Crystal record: CuInNO (Pmc21)

CuInNO was built from ZnInNO (Pmc21) by replacing Zn by Mg, then replacing Mg by Cu.

How was it computed?
The geometry is from r2SCAN (our DFT code, 500 eV cutoff) under symmetry constraints. Values from the hybrid HSE06 (our DFT code), PBEsol (our DFT code) and the machine-learned potential MACE-MPA-0 follow a separate relaxation.

Computing times, on virtual CPUs of a shared AMD EPYC server
Method | k-points | One run
r2SCAN (our DFT code) | 11×6×7 | 1.8 min on 1 CPU
PBEsol (our DFT code) | 11×6×7 | 65 s on 1 CPU
r2SCAN+rVV10 (our DFT code) | 11×6×7 | 2.2 min on 2 CPUs
TASK (VASP) | 11×6×7 | not given
HSE06 (our DFT code) | 10×6×7 | 98 s on 6 CPUs
MACE-MPA-0 | n/a | under 1 s on 1 CPU
PBEsol+DMFT (w2dynamics) | 10×6×6 | not given
One run is the wall time to compute the 8-atom cell from scratch, at fixed geometry with those k-points, plus any analysis of its bands, orbitals and charges, which differs between methods. DMFT's k-points and times are for primitive cells, which can have fewer atoms, and one run covers its bands and all the iterations of its loop.

HSE06 tends to make a metal's bands too wide and its moments too large, so a GGA is often nearer to measurement. The density of states is a broadened average over interpolated bands, and can be 20% or more from the value at the Fermi level itself. A review of the runs doubts the band gap and density of states from HSE06 (our DFT code), as a missing or small moment may come from starting with too little spin, or none.

Where are the atoms?
The crystal is orthorhombic (Pmc21). Its primitive cell in POSCAR format:
CuInNO
1.0
3.2689 0 0
0 5.891 0
0 0 5.5901
N O Cu In
2 2 2 2
Direct
0.5 0.3272 0.9006
0.5 0.6728 0.4006
0 0.1478 0.3775
0 0.8522 0.8775
0 0.1847 0.9978
0 0.8153 0.4978
0.5 0.326 0.518
0.5 0.674 0.018

What does the calculation predict?
Property | Method and value
Formation energy (eV/atom) | r2SCAN gives −0.307, HSE06 gives −0.092, PBEsol gives −0.222
Volume per atom (Å³) | r2SCAN gives 13.46, HSE06 gives 13.64, PBEsol gives 13.29, MACE-MPA-0 gives 13.88
Bulk modulus (GPa) | MACE-MPA-0 gives 97
Density of states at E_F (states/eV per atom) | r2SCAN gives 0.53, HSE06 gives 0.14, PBEsol gives 0.56
Highest phonon at Γ (cm⁻¹) | r2SCAN gives 549, PBEsol gives 532, MACE-MPA-0 gives 467

It has no band gap in r2SCAN, and the states at the Fermi level are mainly Cu d and N p. It has none in HSE06 either. Dynamical mean-field theory (PBEsol+DMFT in w2dynamics; U = 9.4 eV and J = 0.98 eV on Cu d; a static U of 6 eV on N p and 8 eV on O p) describes the paramagnet at 600 K. Such results depend on U and J, and some true Mott insulators stay metals. The paramagnet is a Fermi liquid. It has a mass enhancement of 1.0 and no large unscreened d moment.

What is known of its stability?
At 0 K, r2SCAN finds no imaginary vibration at the zone centre.